Relaxed structures: GaAl2B2N5

In GaAl2B2N5, every Ga atom was replaced by Sc, Y or In. Each began in the structure of GaAl2B2N5, and the atoms and the lattice relaxed within its symmetry.

GaAl2B2N5 (Imm2), relaxed in optPBE-vdW (VASP):
{"group": "Imm2", "cell": {"a": 2.898, "b": 14.374, "c": 4.247}, "sites": [["Al", "4d", 0, 0.3011, 0.0013], ["B", "4d", 0, 0.0966, 0.992], ["Ga", "2b", 0, 0.5, 0.0005], ["N", "2a", 0, 0, 0.8063], ["N", "4d", 0, 0.1867, 0.7753], ["N", "4d", 0, 0.3971, 0.703]]}

GaAl2B2N5 (Imm2), relaxed in LDA (CP2K):
{"group": "Imm2", "cell": {"a": 2.845, "b": 14.157, "c": 4.178}, "sites": [["Al", "4d", 0, 0.3009, 0.0002], ["B", "4d", 0, 0.0966, 0.9935], ["Ga", "2b", 0, 0.5, 0.0013], ["N", "2a", 0, 0, 0.8064], ["N", "4d", 0, 0.1866, 0.7749], ["N", "4d", 0, 0.3973, 0.7025]]}

ScAl2B2N5 (Imm2), relaxed in PBEsol (our DFT code):
{"group": "Imm2", "cell": {"a": 2.899, "b": 14.365, "c": 4.344}, "sites": [["Al", "4d", 0, 0.2974, 0.0048], ["B", "4d", 0, 0.0983, 0.0041], ["N", "2a", 0, 0, 0.1637], ["N", "4d", 0, 0.1849, 0.2359], ["N", "4d", 0, 0.3913, 0.3025], ["Sc", "2b", 0, 0.5, 0.9919]]}

ScAl2B2N5 (Imm2), relaxed in r2SCAN (our DFT code):
{"group": "Imm2", "cell": {"a": 2.911, "b": 14.39, "c": 4.338}, "sites": [["Al", "4d", 0, 0.2974, 0.9962], ["B", "4d", 0, 0.0986, 0.995], ["N", "2a", 0, 0, 0.8363], ["N", "4d", 0, 0.1857, 0.7631], ["N", "4d", 0, 0.3907, 0.6991], ["Sc", "2b", 0, 0.5, 0.007]]}

ScAl2B2N5 (Imm2), relaxed in LDA (CP2K):
{"group": "Imm2", "cell": {"a": 2.873, "b": 14.266, "c": 4.304}, "sites": [["Al", "4d", 0, 0.2974, 0.9952], ["B", "4d", 0, 0.0986, 0.9965], ["N", "2a", 0, 0, 0.8366], ["N", "4d", 0, 0.1855, 0.7632], ["N", "4d", 0, 0.391, 0.6979], ["Sc", "2b", 0, 0.5, 0.0077]]}

YAl2B2N5 (Imm2), unstable to distortion according to a learned potential, relaxed in PBEsol (our DFT code):
{"group": "Imm2", "cell": {"a": 2.932, "b": 14.477, "c": 4.436}, "sites": [["Al", "4d", 0, 0.2934, 0.9909], ["B", "4d", 0, 0.1009, 0.0001], ["N", "2a", 0, 0, 0.8732], ["N", "4d", 0, 0.1828, 0.7514], ["N", "4d", 0, 0.3829, 0.69], ["Y", "2b", 0, 0.5, 0.012]]}

YAl2B2N5 (Imm2), unstable to distortion according to a learned potential, relaxed in r2SCAN (our DFT code):
{"group": "Imm2", "cell": {"a": 2.944, "b": 14.531, "c": 4.428}, "sites": [["Al", "4d", 0, 0.2937, 0.0084], ["B", "4d", 0, 0.1012, 0.0008], ["N", "2a", 0, 0, 0.1267], ["N", "4d", 0, 0.1838, 0.2489], ["N", "4d", 0, 0.3825, 0.3084], ["Y", "2b", 0, 0.5, 0.9903]]}

YAl2B2N5 (Imm2), unstable to distortion according to a learned potential, relaxed in LDA (CP2K):
{"group": "Imm2", "cell": {"a": 2.905, "b": 14.397, "c": 4.392}, "sites": [["Al", "4d", 0, 0.2936, 0.9906], ["B", "4d", 0, 0.1012, 0.0006], ["N", "2a", 0, 0, 0.8731], ["N", "4d", 0, 0.1835, 0.7511], ["N", "4d", 0, 0.3829, 0.6906], ["Y", "2b", 0, 0.5, 0.0111]]}

InAl2B2N5 (Imm2), relaxed in PBEsol (our DFT code):
{"group": "Imm2", "cell": {"a": 2.906, "b": 14.395, "c": 4.385}, "sites": [["Al", "4d", 0, 0.2974, 0.0015], ["B", "4d", 0, 0.0994, 0.0057], ["In", "2b", 0, 0.5, 0.9981], ["N", "2a", 0, 0, 0.1515], ["N", "4d", 0, 0.1853, 0.2344], ["N", "4d", 0, 0.3882, 0.3086]]}

InAl2B2N5 (Imm2), relaxed in r2SCAN (our DFT code):
{"group": "Imm2", "cell": {"a": 2.916, "b": 14.415, "c": 4.379}, "sites": [["Al", "4d", 0, 0.2975, 0.9989], ["B", "4d", 0, 0.0996, 0.9936], ["In", "2b", 0, 0.5, 0.0016], ["N", "2a", 0, 0, 0.8479], ["N", "4d", 0, 0.1859, 0.7643], ["N", "4d", 0, 0.388, 0.6935]]}

InAl2B2N5 (Imm2), relaxed in optPBE-vdW (VASP):
{"group": "Imm2", "cell": {"a": 2.94, "b": 14.525, "c": 4.419}, "sites": [["Al", "4d", 0, 0.2975, 0.999], ["B", "4d", 0, 0.0997, 0.9934], ["In", "2b", 0, 0.5, 0.0015], ["N", "2a", 0, 0, 0.8496], ["N", "4d", 0, 0.1858, 0.7647], ["N", "4d", 0, 0.3877, 0.6923]]}

InAl2B2N5 (Imm2), relaxed in LDA (CP2K):
{"group": "Imm2", "cell": {"a": 2.884, "b": 14.308, "c": 4.349}, "sites": [["Al", "4d", 0, 0.2973, 0.9982], ["B", "4d", 0, 0.0998, 0.9948], ["In", "2b", 0, 0.5, 0.0016], ["N", "2a", 0, 0, 0.8498], ["N", "4d", 0, 0.1858, 0.7644], ["N", "4d", 0, 0.3878, 0.6919]]}

ScAl2B2N5 (Imm2), held on the lattice of GaAl2B2N5, relaxed in HSE06 (our DFT code):
{"group": "Imm2", "cell": {"a": 2.865, "b": 14.237, "c": 4.199}, "sites": [["Al", "4d", 0, 0.297, 0.0047], ["B", "4d", 0, 0.099, 0.0027], ["N", "2a", 0, 0, 0.1616], ["N", "4d", 0, 0.1854, 0.2369], ["N", "4d", 0, 0.3902, 0.3027], ["Sc", "2b", 0, 0.5, 0.9944]]}

ScAl2B2N5 (Imm2), held on the lattice of GaAl2B2N5, relaxed in PBEsol (our DFT code):
{"group": "Imm2", "cell": {"a": 2.867, "b": 14.263, "c": 4.213}, "sites": [["Al", "4d", 0, 0.2971, 0.9948], ["B", "4d", 0, 0.0987, 0.9975], ["N", "2a", 0, 0, 0.8385], ["N", "4d", 0, 0.185, 0.7638], ["N", "4d", 0, 0.3907, 0.6966], ["Sc", "2b", 0, 0.5, 0.0059]]}

ScAl2B2N5 (Imm2), held on the lattice of GaAl2B2N5, relaxed in r2SCAN (our DFT code):
{"group": "Imm2", "cell": {"a": 2.875, "b": 14.264, "c": 4.206}, "sites": [["Al", "4d", 0, 0.2971, 0.9959], ["B", "4d", 0, 0.099, 0.9967], ["N", "2a", 0, 0, 0.8387], ["N", "4d", 0, 0.1857, 0.7628], ["N", "4d", 0, 0.3901, 0.6979], ["Sc", "2b", 0, 0.5, 0.0049]]}

ScAl2B2N5 (Imm2), held on the lattice of GaAl2B2N5, relaxed in LDA (CP2K):
{"group": "Imm2", "cell": {"a": 2.845, "b": 14.157, "c": 4.178}, "sites": [["Al", "4d", 0, 0.297, 0.9949], ["B", "4d", 0, 0.099, 0.998], ["N", "2a", 0, 0, 0.8388], ["N", "4d", 0, 0.1855, 0.7627], ["N", "4d", 0, 0.3903, 0.6972], ["Sc", "2b", 0, 0.5, 0.0056]]}
